Trigonal AgFeHf2O6 from first principles

AgFeHf2O6 was built from CuFeZr2O6 (R3; itself made from NiTiO3 by substitution) by replacing Zr by Hf, then replacing Cu by Ag.

PBE: plane-wave DFT (our DFT code), gave the structure
PET-OMat-S: machine-learned potential, relaxed for itself
r2SCAN+rVV10: meta-GGA DFT (our DFT code), at the PBE geometry

Computing times, on virtual CPUs of a shared Intel Xeon (Granite Rapids) server
Method | k-points | One run
PBE (our DFT code) | 6×6×6 | 2.3 min on 2 CPUs
r2SCAN+rVV10 (our DFT code) | 6×6×6 | 3.5 min on 2 CPUs
PET-OMat-S | n/a | under 1 s on 1 CPU
One run is the wall time to compute the 10-atom cell from scratch, at fixed geometry with those k-points, plus any analysis of its bands, orbitals and charges, which differs between methods.

Bulk AgFeHf2O6 was computed with parallel spins. At its relaxed geometry under PBE, the lower of two antiparallel starts ends within 15 meV per magnetic atom, so the true order is left open.

The crystal is trigonal (R3). Its primitive cell in extended XYZ format, in Å:
10
Lattice="2.7486 1.5869 4.7757 -2.7486 1.5869 4.7757 0 -3.1738 4.7757" pbc="T T T"
O -0.464 1.466 10.73
O 1.502 -0.331 10.73
O -1.038 -1.135 10.73
O -1.767 0.071 8.225
O 0.946 1.495 8.225
O 0.822 -1.566 8.225
Fe 0 0 9.195
Ag 0 0 5.502
Hf 0 0 12.22
Hf 0 0 2.18

At 0 K, PET-OMat-S finds no imaginary vibration in a supercell of 80 atoms.

Property | Method and value
Band gap (eV) | PBE gives 0.79, r2SCAN+rVV10 gives 1.26
Formation energy (eV/atom) | PBE gives −2.238
Spin moment per atom (μB) | PBE gives 0.50, r2SCAN+rVV10 gives 0.50
Volume per atom (Å³) | PBE gives 12.50, PET-OMat-S gives 12.38
Bulk modulus (GPa) | PET-OMat-S gives 157

In PBE the valence edge is mainly Ag d and O p; the conduction edge is mainly Fe d. In VASP, PBE gives a band gap of 0.69 eV.